Relaxed structures: SrInSn

One point defect at a time was put into SrInSn: Sr vacancy (next to 6 Sn); Sn vacancy. The perfect cell has 36 atoms. Its lattice was held, and the atoms relaxed.

SrInSn (P63/mmc), relaxed in r2SCAN (VASP):
{"group": "P6_3/mmc", "cell": {"a": 4.813, "c": 18.944}, "sites": [["In", "4f", "1/3", "2/3", 0.1593], ["Sn", "4f", "1/3", "2/3", 0.6105], ["Sr", "2a", 0, 0, 0], ["Sr", "2b", 0, 0, 0.25]]}

SrInSn (P63/mmc), relaxed in PBEsol (VASP):
{"group": "P6_3/mmc", "cell": {"a": 4.812, "c": 18.15}, "sites": [["In", "4f", "1/3", "2/3", 0.6587], ["Sn", "4f", "1/3", "2/3", 0.1092], ["Sr", "2a", 0, 0, 0], ["Sr", "2b", 0, 0, 0.25]]}

A neutral Sr vacancy (next to 6 Sn) in SrInSn (P63/mmc), 36-atom cell, relaxed in r2SCAN (VASP):
{"group": "P-31m", "cell": {"a": 8.336, "c": 18.944}, "sites": [["In", "6k", 0, 0.3322, 0.3415], ["In", "6k", 0, 0.337, 0.1538], ["Sn", "6k", 0, 0.3293, 0.8901], ["Sn", "6k", 0, 0.3337, 0.611], ["Sr", "1b", 0, 0, 0.5], ["Sr", "2c", "1/3", "2/3", 0], ["Sr", "2d", "1/3", "2/3", 0.5], ["Sr", "2e", 0, 0, 0.2466], ["Sr", "4h", "1/3", "2/3", 0.2492]]}

A neutral Sr vacancy (next to 6 Sn) in SrInSn (P63/mmc), 36-atom cell, relaxed in PBEsol (VASP):
{"group": "P-31m", "cell": {"a": 8.334, "c": 18.15}, "sites": [["In", "6k", 0, 0.3321, 0.3392], ["In", "6k", 0, 0.3394, 0.1526], ["Sn", "6k", 0, 0.3252, 0.8955], ["Sn", "6k", 0, 0.3336, 0.6102], ["Sr", "1b", 0, 0, 0.5], ["Sr", "2c", "1/3", "2/3", 0], ["Sr", "2d", "1/3", "2/3", 0.5], ["Sr", "2e", 0, 0, 0.2445], ["Sr", "4h", "1/3", "2/3", 0.2481]]}

A neutral Sn vacancy in SrInSn (P63/mmc), 36-atom cell, relaxed in r2SCAN (VASP):
{"group": "P31m", "cell": {"a": 8.336, "c": 18.944}, "sites": [["In", "1a", 0, 0, 0.1628], ["In", "1a", 0, 0, 0.3439], ["In", "2b", "1/3", "2/3", 0.1611], ["In", "2b", "1/3", "2/3", 0.3462], ["In", "3c", 0, 0.3024, 0.6343], ["In", "3c", 0, 0.3282, 0.8408], ["Sn", "1a", 0, 0, 0.8924], ["Sn", "2b", "1/3", "2/3", 0.6229], ["Sn", "2b", "1/3", "2/3", 0.8863], ["Sn", "3c", 0, 0.331, 0.3949], ["Sn", "3c", 0, 0.3322, 0.1131], ["Sr", "3c", 0, 0.6583, 0.743], ["Sr", "3c", 0, 0.6626, 0.5066], ["Sr", "3c", 0, 0.6641, 0.9999], ["Sr", "3c", 0, 0.665, 0.2537]]}

A neutral Sn vacancy in SrInSn (P63/mmc), 36-atom cell, relaxed in PBEsol (VASP):
{"group": "P31m", "cell": {"a": 8.334, "c": 18.15}, "sites": [["In", "1a", 0, 0, 0.1624], ["In", "1a", 0, 0, 0.3438], ["In", "2b", "1/3", "2/3", 0.1605], ["In", "2b", "1/3", "2/3", 0.3469], ["In", "3c", 0, 0.3019, 0.6348], ["In", "3c", 0, 0.3285, 0.8397], ["Sn", "1a", 0, 0, 0.8927], ["Sn", "2b", "1/3", "2/3", 0.6224], ["Sn", "2b", "1/3", "2/3", 0.8873], ["Sn", "3c", 0, 0.3303, 0.3964], ["Sn", "3c", 0, 0.3317, 0.1118], ["Sr", "3c", 0, 0.6581, 0.7434], ["Sr", "3c", 0, 0.6625, 0.506], ["Sr", "3c", 0, 0.6638, 0], ["Sr", "3c", 0, 0.6646, 0.2539]]}
